Relaxed structures from a DFT study of interstitial Ag in Si (Fd-3m)

They can include metastable forms, forms that only their symmetry keeps from distorting, and reference structures, such as a clean host or a free molecule. Many lattices were held, and may come from another functional.

A supercell with the defect (1 Ag and 64 Si atoms, charge +1), relaxed in r2SCAN:
65
Lattice="0 0 10.8796 0 -10.8796 0 10.8796 0 0" pbc="T T T"
Si 6.11 -10.212 0.691
Si 3.411 -7.468 0.691
Si 0.693 -4.75 0.691
Si 6.107 -4.747 0.672
Si 3.414 -2.054 0.672
Si 8.828 -2.051 0.691
Si 0.759 -10.278 0.756
Si 8.762 -7.402 0.756
Si 4.759 -8.838 2.042
Si 2.042 -6.115 2.044
Si 4.759 -3.399 2.044
Si 10.199 -3.399 2.042
Si 7.475 -0.682 2.044
Si 10.199 -8.838 2.094
Si 7.421 -6.061 2.098
Si 2.096 -0.736 2.098
Si 3.414 -10.193 3.412
Si 8.828 -10.212 3.409
Si 0.693 -7.468 3.409
Si 6.107 -7.487 3.412
Si 3.402 -4.759 3.4
Si 8.847 -4.746 3.412
Si 0.674 -2.054 3.412
Si 6.119 -2.042 3.4
Si 2.041 -8.838 4.76
Si 7.477 -8.838 4.76
Si 4.759 -6.115 4.76
Si 10.199 -6.117 4.76
Si 2.043 -3.399 4.76
Si 7.475 -3.399 4.76
Si 4.759 -0.683 4.76
Si 10.199 -0.681 4.76
Si 0.693 -10.212 6.108
Si 6.107 -10.193 6.105
Si 3.414 -7.487 6.105
Si 8.828 -7.468 6.108
Si 6.119 -4.759 6.117
Si 0.674 -4.747 6.105
Si 8.847 -2.054 6.105
Si 3.402 -2.042 6.117
Si 10.198 -8.839 7.426
Si 2.096 -6.061 7.423
Si 7.421 -0.736 7.423
Si 4.759 -8.838 7.478
Si 7.475 -6.115 7.477
Si 4.759 -3.399 7.476
Si 10.199 -3.399 7.478
Si 2.042 -0.682 7.477
Si 8.763 -10.278 8.76
Si 3.411 -10.212 8.826
Si 6.11 -7.468 8.826
Si 0.758 -7.402 8.76
Si 3.414 -4.746 8.845
Si 8.828 -4.75 8.826
Si 0.693 -2.051 8.826
Si 6.107 -2.054 8.845
Si 2.092 -8.839 10.2
Si 7.425 -8.838 10.2
Ag 10.199 -8.839 10.199
Si 4.759 -6.117 10.2
Si 10.198 -6.065 10.2
Si 2.041 -3.399 10.2
Si 7.477 -3.399 10.2
Si 4.759 -0.681 10.2
Si 10.199 -0.733 10.2

A supercell with the defect (1 Ag and 216 Si atoms, charge +1), relaxed in r2SCAN:
217
Lattice="0 0 16.3194 0 -16.3194 0 16.3194 0 0" pbc="T T T"
Si 11.543 -15.654 0.694
Si 6.124 -15.641 0.681
Si 3.417 -12.906 0.694
Si 8.836 -12.919 0.681
Si 0.694 -10.183 0.694
Si 6.124 -10.195 0.682
Si 11.538 -10.178 0.674
Si 3.405 -7.476 0.682
Si 8.835 -7.475 0.68
Si 14.279 -7.476 0.681
Si 0.681 -4.764 0.681
Si 6.125 -4.765 0.68
Si 11.555 -4.764 0.682
Si 3.422 -2.062 0.674
Si 14.266 -2.057 0.694
Si 8.836 -2.045 0.682
Si 0.761 -15.72 0.76
Si 14.199 -12.839 0.76
Si 4.769 -14.28 2.045
Si 10.189 -14.278 2.045
Si 2.045 -11.554 2.046
Si 7.479 -11.557 2.042
Si 4.762 -8.837 2.041
Si 10.188 -8.828 2.045
Si 15.638 -8.83 2.045
Si 2.042 -6.12 2.042
Si 7.479 -6.12 2.043
Si 12.917 -6.119 2.042
Si 4.771 -3.411 2.045
Si 10.197 -3.402 2.041
Si 15.64 -3.41 2.045
Si 7.48 -0.682 2.042
Si 12.914 -0.685 2.046
Si 15.639 -14.279 2.099
Si 12.855 -11.495 2.104
Si 2.104 -0.744 2.104
Si 14.266 -15.654 3.417
Si 3.422 -15.634 3.421
Si 8.836 -15.642 3.404
Si 0.694 -12.906 3.417
Si 6.124 -12.918 3.404
Si 11.538 -12.926 3.421
Si 3.405 -10.195 3.405
Si 8.836 -10.198 3.402
Si 14.286 -10.178 3.421
Si 0.682 -7.476 3.404
Si 6.121 -7.479 3.401
Si 11.558 -7.477 3.402
Si 3.402 -4.764 3.402
Si 8.839 -4.761 3.401
Si 14.278 -4.764 3.404
Si 0.674 -2.062 3.421
Si 6.123 -2.042 3.402
Si 11.555 -2.045 3.405
Si 2.044 -14.28 4.77
Si 7.479 -14.279 4.763
Si 12.915 -14.278 4.77
Si 4.762 -11.558 4.762
Si 10.188 -11.554 4.772
Si 15.638 -11.555 4.77
Si 2.041 -8.837 4.762
Si 7.478 -8.838 4.762
Si 12.914 -8.828 4.772
Si 4.761 -6.121 4.762
Si 10.198 -6.118 4.762
Si 15.639 -6.12 4.763
Si 2.045 -3.411 4.772
Si 7.481 -3.401 4.762
Si 12.918 -3.402 4.762
Si 4.771 -0.685 4.772
Si 10.197 -0.681 4.762
Si 15.64 -0.684 4.77
Si 0.681 -15.641 6.124
Si 6.125 -15.64 6.125
Si 11.555 -15.642 6.123
Si 3.405 -12.918 6.123
Si 8.835 -12.92 6.125
Si 14.279 -12.919 6.124
Si 0.682 -10.195 6.123
Si 6.121 -10.198 6.12
Si 11.558 -10.198 6.123
Si 3.402 -7.479 6.12
Si 8.839 -7.479 6.12
Si 14.28 -7.475 6.125
Si 0.68 -4.765 6.125
Si 6.121 -4.761 6.12
Si 11.558 -4.761 6.12
Si 3.402 -2.042 6.123
Si 8.839 -2.042 6.12
Si 14.278 -2.045 6.123
Si 4.763 -14.279 7.48
Si 10.196 -14.279 7.48
Si 15.639 -14.279 7.48
Si 2.042 -11.557 7.48
Si 7.479 -11.557 7.48
Si 12.917 -11.557 7.48
Si 4.761 -8.838 7.479
Si 10.198 -8.838 7.481
Si 15.639 -8.836 7.48
Si 2.042 -6.12 7.48
Si 7.479 -6.12 7.48
Si 12.917 -6.12 7.48
Si 4.761 -3.401 7.481
Si 10.198 -3.401 7.479
Si 15.639 -3.403 7.48
Si 2.042 -0.682 7.48
Si 7.479 -0.682 7.48
Si 12.917 -0.682 7.48
Si 3.405 -15.642 8.836
Si 8.835 -15.64 8.834
Si 14.279 -15.641 8.835
Si 0.681 -12.919 8.835
Si 6.125 -12.92 8.834
Si 11.555 -12.918 8.836
Si 3.402 -10.198 8.836
Si 8.839 -10.198 8.839
Si 14.278 -10.195 8.836
Si 0.68 -7.475 8.834
Si 6.121 -7.479 8.839
Si 11.558 -7.479 8.839
Si 3.402 -4.761 8.839
Si 8.839 -4.761 8.839
Si 14.28 -4.765 8.834
Si 0.682 -2.045 8.836
Si 6.121 -2.042 8.839
Si 11.558 -2.042 8.836
Si 2.044 -14.278 10.19
Si 7.479 -14.279 10.197
Si 12.915 -14.28 10.19
Si 4.771 -11.554 10.188
Si 10.197 -11.558 10.198
Si 15.64 -11.555 10.19
Si 2.045 -8.828 10.188
Si 7.481 -8.838 10.198
Si 12.918 -8.837 10.198
Si 4.761 -6.118 10.198
Si 10.198 -6.121 10.198
Si 15.639 -6.12 10.197
Si 2.041 -3.402 10.198
Si 7.478 -3.401 10.198
Si 12.914 -3.411 10.188
Si 4.762 -0.681 10.198
Si 10.188 -0.685 10.188
Si 15.638 -0.684 10.19
Si 0.694 -15.654 11.542
Si 11.538 -15.634 11.538
Si 3.422 -12.926 11.538
Si 14.266 -12.906 11.542
Si 0.674 -10.178 11.538
Si 14.286 -2.062 11.538
Si 6.124 -15.642 11.555
Si 8.836 -12.918 11.555
Si 6.123 -10.198 11.557
Si 11.555 -10.195 11.554
Si 3.402 -7.477 11.557
Si 8.839 -7.479 11.558
Si 14.278 -7.476 11.555
Si 0.682 -4.764 11.555
Si 6.121 -4.761 11.558
Si 11.558 -4.764 11.557
Si 3.405 -2.045 11.554
Si 8.836 -2.042 11.557
Si 4.769 -14.278 12.915
Si 10.189 -14.28 12.915
Si 15.639 -14.279 12.861
Si 7.48 -11.557 12.918
Si 12.914 -11.554 12.914
Si 2.104 -11.495 12.856
Si 4.771 -8.828 12.915
Si 10.197 -8.837 12.919
Si 15.64 -8.83 12.915
Si 2.042 -6.119 12.918
Si 7.479 -6.12 12.917
Si 12.917 -6.12 12.918
Si 4.762 -3.402 12.919
Si 10.188 -3.411 12.915
Si 15.638 -3.41 12.915
Si 2.045 -0.685 12.914
Si 7.479 -0.682 12.918
Si 12.855 -0.744 12.856
Si 14.199 -15.72 14.199
Si 0.761 -12.839 14.199
Si 3.417 -15.654 14.265
Si 8.836 -15.641 14.278
Si 6.124 -12.919 14.278
Si 11.543 -12.906 14.265
Si 3.422 -10.178 14.285
Si 8.836 -10.195 14.277
Si 14.266 -10.183 14.265
Si 0.681 -7.476 14.278
Si 6.125 -7.475 14.279
Si 11.555 -7.476 14.277
Si 3.405 -4.764 14.277
Si 8.835 -4.765 14.279
Si 14.279 -4.764 14.278
Si 0.694 -2.057 14.265
Si 11.538 -2.062 14.285
Si 6.124 -2.045 14.277
Si 2.098 -14.279 15.64
Si 7.479 -14.279 15.64
Si 12.861 -14.279 15.64
Ag 15.639 -14.279 15.639
Si 4.769 -11.555 15.639
Si 10.189 -11.555 15.64
Si 15.639 -11.501 15.64
Si 2.044 -8.83 15.639
Si 7.479 -8.836 15.64
Si 12.915 -8.83 15.64
Si 4.763 -6.12 15.64
Si 10.196 -6.12 15.64
Si 15.639 -6.12 15.64
Si 2.044 -3.41 15.64
Si 7.479 -3.403 15.64
Si 12.915 -3.41 15.639
Si 4.769 -0.684 15.64
Si 10.189 -0.684 15.639
Si 15.639 -0.738 15.64

A supercell with the defect (1 Ag and 64 Si atoms, charge +1), relaxed in HSE06 with r2SCAN's correction to the forces for the k-mesh:
65
Lattice="0 0 10.8634 0 -10.8634 0 10.8634 0 0" pbc="T T T"
Si 6.101 -10.198 0.69
Si 3.407 -7.457 0.69
Si 0.692 -4.743 0.69
Si 6.097 -4.739 0.67
Si 3.409 -2.051 0.671
Si 8.815 -2.049 0.69
Si 0.759 -10.265 0.757
Si 8.747 -7.389 0.758
Si 4.752 -8.825 2.039
Si 2.039 -6.106 2.041
Si 4.751 -3.393 2.041
Si 10.183 -3.394 2.039
Si 7.464 -0.681 2.041
Si 10.183 -8.825 2.092
Si 7.408 -6.05 2.097
Si 2.094 -0.736 2.097
Si 3.41 -10.177 3.408
Si 8.815 -10.198 3.404
Si 0.692 -7.457 3.404
Si 6.097 -7.476 3.408
Si 3.397 -4.752 3.395
Si 8.835 -4.739 3.408
Si 0.672 -2.052 3.408
Si 6.11 -2.039 3.394
Si 2.037 -8.825 4.753
Si 7.466 -8.825 4.753
Si 4.751 -6.105 4.753
Si 10.183 -6.108 4.753
Si 2.04 -3.393 4.753
Si 7.463 -3.393 4.753
Si 4.751 -0.682 4.753
Si 10.183 -0.679 4.753
Si 0.692 -10.198 6.098
Si 6.097 -10.178 6.095
Si 3.409 -7.476 6.096
Si 8.815 -7.457 6.098
Si 6.11 -4.752 6.108
Si 0.672 -4.739 6.095
Si 8.834 -2.051 6.095
Si 3.397 -2.039 6.108
Si 10.183 -8.825 7.414
Si 2.094 -6.05 7.411
Si 7.408 -0.736 7.411
Si 4.751 -8.825 7.467
Si 7.464 -6.106 7.465
Si 4.752 -3.393 7.465
Si 10.183 -3.393 7.467
Si 2.039 -0.681 7.466
Si 8.748 -10.265 8.745
Si 0.759 -7.39 8.745
Si 3.407 -10.198 8.813
Si 6.101 -7.457 8.813
Si 3.41 -4.739 8.833
Si 8.815 -4.743 8.813
Si 6.097 -2.052 8.832
Si 0.692 -2.049 8.813
Si 2.09 -8.825 10.185
Si 7.413 -8.825 10.185
Ag 10.184 -8.826 10.184
Si 4.752 -6.108 10.185
Si 10.183 -6.055 10.185
Si 2.037 -3.393 10.185
Si 7.466 -3.394 10.185
Si 4.751 -0.679 10.185
Si 10.184 -0.732 10.185

A supercell with the defect (1 Ag and 64 Si atoms, charge +1), relaxed in PBEsol with r2SCAN's correction to the forces for the k-mesh:
65
Lattice="0 0 10.8716 0 -10.8716 0 10.8716 0 0" pbc="T T T"
Si 6.108 -10.204 0.69
Si 3.406 -7.463 0.69
Si 0.692 -4.749 0.69
Si 6.101 -4.742 0.669
Si 3.413 -2.054 0.669
Si 8.822 -2.047 0.69
Si 0.761 -10.273 0.758
Si 8.752 -7.393 0.759
Si 4.755 -8.832 2.038
Si 2.041 -6.11 2.043
Si 4.755 -3.396 2.043
Si 10.191 -3.396 2.038
Si 7.469 -0.682 2.043
Si 10.191 -8.832 2.085
Si 7.41 -6.051 2.102
Si 2.1 -0.74 2.1
Si 3.413 -10.184 3.411
Si 8.822 -10.204 3.404
Si 0.692 -7.463 3.404
Si 6.101 -7.484 3.411
Si 3.399 -4.755 3.397
Si 8.843 -4.742 3.411
Si 0.672 -2.053 3.41
Si 6.115 -2.04 3.397
Si 2.037 -8.832 4.756
Si 7.474 -8.832 4.757
Si 4.755 -6.109 4.757
Si 10.191 -6.115 4.757
Si 2.041 -3.396 4.757
Si 7.468 -3.396 4.757
Si 4.755 -0.683 4.757
Si 10.191 -0.678 4.756
Si 0.692 -10.204 6.106
Si 6.102 -10.184 6.099
Si 3.413 -7.484 6.099
Si 8.822 -7.463 6.106
Si 6.115 -4.755 6.113
Si 0.672 -4.743 6.1
Si 8.843 -2.054 6.099
Si 3.399 -2.04 6.113
Si 10.191 -8.832 7.428
Si 2.1 -6.053 7.413
Si 7.412 -0.74 7.412
Si 4.755 -8.832 7.475
Si 7.469 -6.11 7.471
Si 4.755 -3.396 7.47
Si 10.191 -3.396 7.475
Si 2.041 -0.682 7.471
Si 8.754 -10.273 8.751
Si 3.406 -10.204 8.82
Si 6.108 -7.463 8.82
Si 0.76 -7.395 8.751
Si 3.413 -4.742 8.841
Si 8.822 -4.749 8.82
Si 6.102 -2.053 8.84
Si 0.692 -2.047 8.82
Si 2.084 -8.832 10.193
Si 7.427 -8.832 10.193
Ag 10.191 -8.832 10.193
Si 4.755 -6.115 10.192
Si 10.19 -6.068 10.193
Si 2.037 -3.396 10.192
Si 7.474 -3.396 10.192
Si 4.755 -0.678 10.192
Si 10.191 -0.725 10.193
